Computed properties of La5TlSeS3 (Cm)

La5TlSeS3 was built from La5InSe4 (I4/m) by replacing In by Tl, then replacing 75% of the Se by S in an ordered pattern.

VASP relaxed the cell in r2SCAN, with PBE PAW potentials (S, Se, La, Tl_d), a 450 eV cutoff, Gaussian smearing of 0.1 eV. A copy was also relaxed with PBEsol (VASP) and the machine-learned potential PET-MAD-S 1.6.

Computing times, on virtual CPUs of a shared Intel Xeon server
Method | k-points | One run
r2SCAN (VASP) | 6×6×6 | 3.8 min on 16 CPUs
PBEsol (VASP) | 6×6×6 | 3.4 min on 8 CPUs
PET-MAD-S 1.6 | n/a | under 1 s on 1 CPU
One run is the wall time to compute the 10-atom cell from scratch, at fixed geometry with those k-points, plus any analysis of its bands, orbitals and charges, which differs between methods.

The formation energy's elemental references include the S8 molecule. The density of states is a broadened average over interpolated bands, and can be 20% or more from the value at the Fermi level itself.

data_La5TlSeS3
_symmetry_space_group_name_H-M 'Cm'
_symmetry_Int_Tables_number 8
_cell_length_a 13.595
_cell_length_b 6.074
_cell_length_c 9.617
_cell_angle_alpha 90
_cell_angle_beta 134.91
_cell_angle_gamma 90
loop_
_atom_site_label
_atom_site_fract_x
_atom_site_fract_y
_atom_site_fract_z
Se1 0.1041 0 0.804
S1 0.8959 0 0.1985
S2 0.3014 0 0.4039
S3 0.7005 0 0.5966
Tl1 0.4978 0 0.9971
La1 0.9977 0 0.0028
La2 0.1903 0 0.5796
La3 0.8059 0 0.409
La4 0.6055 0 0.7944
La5 0.4009 0 0.2141

Method | Formation energy (eV/atom) | Volume per atom (Å³) | Bulk modulus (GPa) | Density of states within 0.4 eV of E_F (states/eV per atom)
r2SCAN | −1.996 | 28.12 | n/a | 0.46
PBEsol | −1.777 | 26.84 | n/a | 0.50
PET-MAD-S 1.6 | −1.993 | 27.89 | 81 | n/a

It has no band gap in r2SCAN, and the states at the Fermi level are mainly La d and La f.

At 0 K, PET-MAD-S 1.6 finds no imaginary vibration in a supercell of 80 atoms. Its r2SCAN energy of mixing from La5TlSe4 and La5TlS4 in the I4/m structure is +5 meV/atom.